Relaxed structures: Ti4CS

In Ti4CS, a fraction x of the S atoms was replaced by Se. Every composition used one cell of 12 atoms with 2 of these sites, and the atoms and the lattice relaxed.

Ti4CS (F222), relaxed in PBE (Quantum ESPRESSO):
{"group": "F222", "cell": {"a": 6.309, "b": 6.313, "c": 9.317}, "sites": [["C", "4d", 0.25, 0.25, 0.75], ["S", "4a", 0, 0, 0], ["Ti", "8g", 0, 0, 0.2476], ["Ti", "8h", 0.25, 0.25, 0.5283]]}

Ti4CS (F222), relaxed in PBEsol (VASP):
{"group": "F222", "cell": {"a": 6.252, "b": 6.258, "c": 9.197}, "sites": [["C", "4d", 0.25, 0.25, 0.75], ["S", "4a", 0, 0, 0], ["Ti", "8g", 0, 0, 0.2483], ["Ti", "8h", 0.25, 0.25, 0.5269]]}

Ti4CS (F222), relaxed in LDA (CP2K):
{"group": "F222", "cell": {"a": 6.194, "b": 6.198, "c": 9.104}, "sites": [["C", "4d", 0.25, 0.25, 0.75], ["S", "4a", 0, 0, 0], ["Ti", "8g", 0, 0, 0.2482], ["Ti", "8h", 0.25, 0.25, 0.527]]}

Ti8C2SeS (C222), relaxed in PBEsol (VASP):
{"group": "C222", "cell": {"a": 6.345, "b": 9.275, "c": 6.357}, "sites": [["C", "4k", 0.25, 0.25, 0.7486], ["S", "2c", 0, 0.5, 0.5], ["Se", "2a", 0, 0, 0], ["Ti", "4g", 0, 0.2567, 0], ["Ti", "4h", 0, 0.2524, 0.5], ["Ti", "8l", 0.2459, 0.4704, 0.7422]]}

Ti8C2SeS (C222), relaxed in SCAN (VASP):
{"group": "C222", "cell": {"a": 6.363, "b": 9.348, "c": 6.385}, "sites": [["C", "4k", 0.25, 0.25, 0.7484], ["S", "2c", 0, 0.5, 0.5], ["Se", "2a", 0, 0, 0], ["Ti", "4g", 0, 0.2558, 0], ["Ti", "4h", 0, 0.2526, 0.5], ["Ti", "8l", 0.2469, 0.4702, 0.7422]]}

Ti8C2SeS (C222), relaxed in LDA (CP2K):
{"group": "C222", "cell": {"a": 6.288, "b": 9.181, "c": 6.299}, "sites": [["C", "4k", 0.25, 0.25, 0.7484], ["S", "2c", 0, 0.5, 0.5], ["Se", "2a", 0, 0, 0], ["Ti", "4g", 0, 0.2567, 0], ["Ti", "4h", 0, 0.2524, 0.5], ["Ti", "8l", 0.2459, 0.4703, 0.7421]]}

Ti4CSe (F222), relaxed in PBE (Quantum ESPRESSO):
{"group": "F222", "cell": {"a": 6.505, "b": 6.512, "c": 9.515}, "sites": [["C", "4d", 0.25, 0.25, 0.75], ["Se", "4a", 0, 0, 0], ["Ti", "8g", 0, 0, 0.2548], ["Ti", "8h", 0.25, 0.25, 0.5352]]}

Ti4CSe (F222), relaxed in PBEsol (VASP):
{"group": "F222", "cell": {"a": 6.448, "b": 6.455, "c": 9.365}, "sites": [["C", "4d", 0.25, 0.25, 0.75], ["Se", "4a", 0, 0, 0], ["Ti", "8g", 0, 0, 0.2559], ["Ti", "8h", 0.25, 0.25, 0.533]]}

Ti4CSe (F222), relaxed in LDA (CP2K):
{"group": "F222", "cell": {"a": 6.39, "b": 6.398, "c": 9.267}, "sites": [["C", "4d", 0.25, 0.25, 0.75], ["Se", "4a", 0, 0, 0], ["Ti", "8g", 0, 0, 0.256], ["Ti", "8h", 0.25, 0.25, 0.5331]]}
